Relaxed structures: Mo3Co2PtAl2

One point defect at a time was put into Mo3Co2PtAl2: Mo vacancy (site 3 of 3); Al-on-Mo antisite (site 3 of 3); Mo-on-Pt antisite. The perfect cell has 32 atoms. Its lattice was held, and the atoms relaxed.

Mo3Co2PtAl2 (Pm), relaxed in PBEsol:
{"group": "Pm", "cell": {"a": 5.176, "b": 4.328, "c": 5.361, "beta": 114.17}, "sites": [["Al", "1a", 0.3102, 0, 0.6277], ["Al", "1b", 0.7097, 0.5, 0.4006], ["Co", "1a", 0.8284, 0, 0.6547], ["Co", "1b", 0.1542, 0.5, 0.8438], ["Mo", "1a", 0.3483, 0, 0.1226], ["Mo", "1a", 0.8251, 0, 0.1391], ["Mo", "1b", 0.635, 0.5, 0.8658], ["Pt", "1b", 0.1892, 0.5, 0.3457]]}

Mo3Co2PtAl2 (Pm), relaxed in r2SCAN:
{"group": "Pm", "cell": {"a": 5.196, "b": 4.338, "c": 5.383, "beta": 113.82}, "sites": [["Al", "1a", 0.3102, 0, 0.6274], ["Al", "1b", 0.7097, 0.5, 0.4017], ["Co", "1a", 0.8287, 0, 0.6528], ["Co", "1b", 0.154, 0.5, 0.8446], ["Mo", "1a", 0.3504, 0, 0.1225], ["Mo", "1a", 0.8249, 0, 0.1369], ["Mo", "1b", 0.6337, 0.5, 0.8663], ["Pt", "1b", 0.1885, 0.5, 0.3479]]}

A neutral Mo vacancy (site 3 of 3) in Mo3Co2PtAl2 (Pm), 32-atom cell, spin-polarized, relaxed in PBEsol:
31
Lattice="-2.9534 4.328 4.9076 -2.9534 -4.328 4.9076 7.7486 4.328 4.2663" pbc="T T T"
Al -0.284 0 3.512
Pt 3.778 2.158 3.591
Pt -1.559 -2.193 3.948
Co 1.192 2.145 3.9
Pt -1.559 2.193 3.948
Mo 3.581 4.328 5.34
Co 6.455 4.328 5.254
Co 0.985 4.328 5.497
Co 0.961 0 5.589
Mo -1.94 0 5.695
Al 5.238 2.107 5.778
Al -0.147 -2.158 6.055
Al -0.147 2.158 6.055
Mo 2.544 2.193 6.311
Mo -2.784 -2.426 6.574
Mo -2.784 2.426 6.574
Mo 4.648 4.328 7.493
Mo -0.771 4.328 7.575
Mo -0.735 0 7.831
Al 2.076 0 7.907
Al 2.081 4.328 7.931
Al -3.308 0 8.163
Pt 0.824 2.17 8.499
Co 3.614 2.173 8.523
Co 3.614 6.483 8.523
Co -1.761 2.183 8.807
Co 3.417 4.328 10.099
Mo 0.486 4.328 10.232
Al 2.285 2.221 10.686
Mo -0.41 2.135 11.218
Mo 1.668 4.328 12.53

A neutral Mo vacancy (site 3 of 3) in Mo3Co2PtAl2 (Pm), 32-atom cell, spin-polarized, relaxed in r2SCAN (doubtful):
31
Lattice="-2.9787 4.3383 4.9502 -2.9787 -4.3383 4.9502 7.765 4.3383 4.2733" pbc="T T T"
Al -0.398 0 3.468
Pt 3.893 2.148 3.637
Pt -1.472 -2.252 4.018
Pt -1.472 2.252 4.018
Co 1.304 2.148 4.089
Co 6.363 4.338 5.179
Co 0.808 4.338 5.315
Mo 3.463 4.338 5.324
Co 0.938 0 5.517
Mo -1.938 0 5.699
Al 5.238 2.141 5.948
Al -0.146 -2.158 6.246
Al -0.146 2.158 6.246
Mo 2.578 2.158 6.346
Mo -2.754 -2.422 6.659
Mo -2.754 2.422 6.659
Mo 4.63 4.338 7.484
Mo -0.933 4.338 7.659
Al 1.93 4.338 7.722
Mo -0.759 0 7.844
Al 2.001 0 7.857
Al -3.404 0 7.994
Pt 0.914 2.19 8.587
Co 3.695 2.207 8.712
Co 3.695 6.469 8.712
Co -1.675 2.19 9.039
Co 3.188 4.338 9.971
Mo 0.475 4.338 10.269
Al 2.259 2.198 10.898
Mo -0.401 2.181 11.296
Mo 1.615 4.338 12.657

A neutral Al-on-Mo antisite (site 3 of 3) in Mo3Co2PtAl2 (Pm), 32-atom cell, spin-polarized, relaxed in PBEsol:
32
Lattice="-2.9534 4.328 4.9076 -2.9534 -4.328 4.9076 7.7486 4.328 4.2663" pbc="T T T"
Al -0.354 0 3.372
Pt 3.796 2.174 3.617
Co 1.168 2.149 3.921
Pt -1.573 -2.208 3.983
Pt -1.573 2.208 3.983
Co 6.45 4.328 5.192
Co 0.989 4.328 5.418
Mo 3.617 4.328 5.365
Co 0.941 0 5.507
Al -1.672 4.328 5.49
Mo -1.839 0 5.707
Al 5.251 2.147 5.801
Al -0.118 -2.179 6.145
Al -0.118 2.179 6.145
Mo 2.56 2.169 6.3
Mo -2.799 -2.236 6.626
Mo -2.799 2.236 6.626
Mo 4.635 4.328 7.557
Al 2.04 4.328 7.841
Mo -0.748 0 7.9
Al 2.046 0 7.868
Mo -0.76 4.328 7.878
Al -3.329 0 8.072
Pt 0.842 2.154 8.525
Co 3.574 2.163 8.514
Co 3.574 6.493 8.514
Co -1.785 2.179 8.829
Co 3.342 4.328 10.031
Mo 0.574 4.328 10.221
Al 2.298 2.181 10.708
Mo -0.394 2.159 11.207
Mo 1.631 4.328 12.444

A neutral Al-on-Mo antisite (site 3 of 3) in Mo3Co2PtAl2 (Pm), 32-atom cell, spin-polarized, relaxed in r2SCAN (doubtful):
32
Lattice="-2.9787 4.3383 4.9502 -2.9787 -4.3383 4.9502 7.765 4.3383 4.2733" pbc="T T T"
Al -0.329 0 3.402
Pt 3.883 2.168 3.646
Pt -1.509 -2.225 4.016
Pt -1.509 2.225 4.016
Co 1.256 2.15 4.071
Co 6.401 4.338 5.122
Mo 3.559 4.338 5.325
Co 0.98 4.338 5.416
Co 0.892 0 5.531
Al -1.681 4.338 5.486
Mo -1.95 0 5.694
Al 5.211 2.126 5.934
Al -0.181 -2.159 6.284
Al -0.181 2.159 6.284
Mo 2.544 2.189 6.332
Mo -2.829 -2.276 6.665
Mo -2.829 2.276 6.665
Mo 4.678 4.338 7.478
Al 1.959 0 7.8
Al 2.039 4.338 7.84
Mo -0.795 0 7.891
Mo -0.761 4.338 7.863
Al -3.423 0 8.007
Pt 0.905 2.17 8.597
Co 3.652 2.24 8.688
Co 3.652 6.437 8.688
Co -1.723 2.188 9.022
Co 3.21 4.338 10.02
Mo 0.452 4.338 10.265
Al 2.232 2.213 10.885
Mo -0.435 2.149 11.283
Mo 1.55 4.338 12.565

A neutral Mo-on-Pt antisite in Mo3Co2PtAl2 (Pm), 32-atom cell, spin-polarized, relaxed in PBEsol:
32
Lattice="-2.9534 4.328 4.9076 -2.9534 -4.328 4.9076 7.7486 4.328 4.2663" pbc="T T T"
Al -0.317 -0.051 3.246
Pt 3.763 2.164 3.628
Pt -1.56 -2.164 3.942
Mo -1.628 2.164 4.019
Co 1.098 2.164 3.963
Co 6.338 4.321 5.127
Mo 3.567 4.323 5.338
Co 0.945 0.016 5.47
Co 0.945 4.312 5.47
Mo -1.746 -0.022 5.646
Mo -1.746 4.35 5.646
Al 5.229 2.164 5.835
Al -0.084 -2.164 6.118
Al -0.089 2.164 6.207
Mo 2.565 2.164 6.316
Mo -2.805 2.164 6.507
Mo -2.81 -2.164 6.661
Mo 4.662 4.384 7.557
Al 2.059 -0.004 7.849
Al 2.059 4.332 7.849
Mo -0.724 -0.017 7.877
Mo -0.724 4.345 7.877
Al -3.271 0.051 8.153
Pt 0.852 2.164 8.533
Co 3.592 2.164 8.527
Co 3.471 6.492 8.528
Co -1.765 2.164 8.806
Co 3.384 4.335 10.035
Mo 0.613 4.333 10.246
Al 2.282 2.164 10.655
Mo -0.397 2.164 11.21
Mo 1.708 4.272 12.465

A neutral Mo-on-Pt antisite in Mo3Co2PtAl2 (Pm), 32-atom cell, spin-polarized, relaxed in r2SCAN (doubtful):
32
Lattice="-2.9787 4.3383 4.9502 -2.9787 -4.3383 4.9502 7.765 4.3383 4.2733" pbc="T T T"
Al -0.419 -0.069 3.144
Pt 3.944 2.169 3.663
Pt -1.491 -2.169 3.999
Mo -1.345 2.169 4.043
Co 1.357 2.169 4.167
Co 6.166 4.35 5.011
Mo 3.434 4.331 5.312
Co 0.771 0.042 5.383
Co 0.771 4.296 5.383
Mo -1.936 0.033 5.615
Mo -1.936 4.305 5.615
Al 5.269 2.169 5.915
Al -0.14 -2.169 6.28
Al -0.086 2.169 6.392
Mo 2.644 2.169 6.385
Mo -2.764 2.169 6.696
Mo -2.798 -2.169 6.796
Mo 4.596 4.342 7.524
Al 1.943 0.001 7.747
Al 1.943 4.338 7.747
Mo -0.793 -0.02 7.865
Mo -0.793 4.358 7.865
Al -3.397 0.069 8.095
Pt 0.985 2.169 8.642
Co 3.807 6.507 8.717
Co 3.739 2.169 8.785
Co -1.642 2.169 9.085
Co 3.187 4.327 9.961
Mo 0.455 4.345 10.262
Al 2.239 2.169 10.913
Mo -0.405 2.169 11.3
Mo 1.618 4.334 12.474
